Relaxed structures: AlB5N6

In AlB5N6, every N atom was replaced by P, As or Sb. Each began in the structure of AlB5N6, and the atoms and the lattice relaxed within its symmetry.

AlB5N6 (P-62m), unstable to distortion according to a learned potential, relaxed in PBE+D3(BJ) (Quantum ESPRESSO):
{"group": "P-62m", "cell": {"a": 4.526, "c": 6.449}, "sites": [["Al", "1b", 0, 0, 0.5], ["B", "2d", "1/3", "2/3", 0.5], ["B", "3f", 0, 0.3353, 0], ["N", "1a", 0, 0, 0], ["N", "2c", "1/3", "2/3", 0], ["N", "3g", 0, 0.6178, 0.5]]}
